Relaxed structures: RhSn2

In RhSn2, a fraction x of the Sn atoms was replaced by Pb. Every composition used one cell of 12 atoms with 8 of these sites, and the atoms and the lattice relaxed.

RhSn2 (Fm-3m), relaxed in r2SCAN-L (VASP):
{"group": "Fm-3m", "cell": {"a": 6.388}, "sites": [["Rh", "4a", 0, 0, 0], ["Sn", "8c", 0.25, 0.25, 0.25]]}

RhSn2 (Fm-3m), relaxed in LAK (VASP):
{"group": "Fm-3m", "cell": {"a": 6.448}, "sites": [["Rh", "4a", 0, 0, 0], ["Sn", "8c", 0.25, 0.25, 0.25]]}

Rh4Sn7Pb (P-43m), relaxed in PBEsol (our DFT code):
{"group": "P-43m", "cell": {"a": 6.352}, "sites": [["Pb", "1a", 0, 0, 0], ["Rh", "4e", 0.2568, 0.2568, 0.2568], ["Sn", "1b", 0.5, 0.5, 0.5], ["Sn", "3c", 0, 0.5, 0.5], ["Sn", "3d", 0, 0, 0.5]]}

Rh4Sn7Pb (P-43m), relaxed in r2SCAN-L (VASP):
{"group": "P-43m", "cell": {"a": 6.425}, "sites": [["Pb", "1a", 0, 0, 0], ["Rh", "4e", 0.2576, 0.2576, 0.2576], ["Sn", "1b", 0.5, 0.5, 0.5], ["Sn", "3c", 0, 0.5, 0.5], ["Sn", "3d", 0, 0, 0.5]]}

Rh4Sn7Pb (P-43m), relaxed in HSE06 (our DFT code):
{"group": "P-43m", "cell": {"a": 6.358}, "sites": [["Pb", "1a", 0, 0, 0], ["Rh", "4e", 0.2572, 0.2572, 0.2572], ["Sn", "1b", 0.5, 0.5, 0.5], ["Sn", "3c", 0, 0.5, 0.5], ["Sn", "3d", 0, 0, 0.5]]}

Rh4Sn3Pb5 (P-43m), relaxed in PBEsol (our DFT code):
{"group": "P-43m", "cell": {"a": 6.481}, "sites": [["Pb", "1a", 0, 0, 0], ["Pb", "1b", 0.5, 0.5, 0.5], ["Pb", "3c", 0, 0.5, 0.5], ["Rh", "4e", 0.2434, 0.2434, 0.2434], ["Sn", "3d", 0, 0, 0.5]]}

Rh4Sn3Pb5 (P-43m), relaxed in LDA (Quantum ESPRESSO):
{"group": "P-43m", "cell": {"a": 6.43}, "sites": [["Pb", "1a", 0, 0, 0], ["Pb", "1b", 0.5, 0.5, 0.5], ["Pb", "3c", 0, 0.5, 0.5], ["Rh", "4e", 0.2436, 0.2436, 0.2436], ["Sn", "3d", 0, 0, 0.5]]}

Rh4Sn3Pb5 (P-43m), relaxed in r2SCAN-L (VASP):
{"group": "P-43m", "cell": {"a": 6.573}, "sites": [["Pb", "1a", 0, 0, 0], ["Pb", "1b", 0.5, 0.5, 0.5], ["Pb", "3c", 0, 0.5, 0.5], ["Rh", "4e", 0.2428, 0.2428, 0.2428], ["Sn", "3d", 0, 0, 0.5]]}

Rh4Sn3Pb5 (P-43m), relaxed in LAK (VASP):
{"group": "P-43m", "cell": {"a": 6.682}, "sites": [["Pb", "1a", 0, 0, 0], ["Pb", "1b", 0.5, 0.5, 0.5], ["Pb", "3c", 0, 0.5, 0.5], ["Rh", "4e", 0.2405, 0.2405, 0.2405], ["Sn", "3d", 0, 0, 0.5]]}

Rh4Sn3Pb5 (P-43m), relaxed in HSE06 (our DFT code):
{"group": "P-43m", "cell": {"a": 6.485}, "sites": [["Pb", "1a", 0, 0, 0], ["Pb", "1b", 0.5, 0.5, 0.5], ["Pb", "3c", 0, 0.5, 0.5], ["Rh", "4e", 0.2426, 0.2426, 0.2426], ["Sn", "3d", 0, 0, 0.5]]}

Rh2SnPb3 (Pn-3m), relaxed in PBEsol (our DFT code):
{"group": "Pn-3m", "origin": 2, "cell": {"a": 6.513}, "sites": [["Pb", "6d", 0.25, 0.25, 0.75], ["Rh", "4b", 0, 0, 0], ["Sn", "2a", 0.25, 0.25, 0.25]]}

Rh2SnPb3 (Pn-3m), relaxed in r2SCAN-L (VASP):
{"group": "Pn-3m", "origin": 2, "cell": {"a": 6.607}, "sites": [["Pb", "6d", 0.25, 0.25, 0.75], ["Rh", "4b", 0, 0, 0], ["Sn", "2a", 0.25, 0.25, 0.25]]}

Rh2SnPb3 (Pn-3m), relaxed in HSE06 (our DFT code):
{"group": "Pn-3m", "origin": 2, "cell": {"a": 6.518}, "sites": [["Pb", "6d", 0.25, 0.25, 0.75], ["Rh", "4b", 0, 0, 0], ["Sn", "2a", 0.25, 0.25, 0.25]]}

RhPb2 (Fm-3m), relaxed in r2SCAN-L (VASP):
{"group": "Fm-3m", "cell": {"a": 6.668}, "sites": [["Pb", "8c", 0.25, 0.25, 0.25], ["Rh", "4a", 0, 0, 0]]}

RhPb2 (Fm-3m), relaxed in LAK (VASP):
{"group": "Fm-3m", "cell": {"a": 6.802}, "sites": [["Pb", "8c", 0.25, 0.25, 0.25], ["Rh", "4a", 0, 0, 0]]}
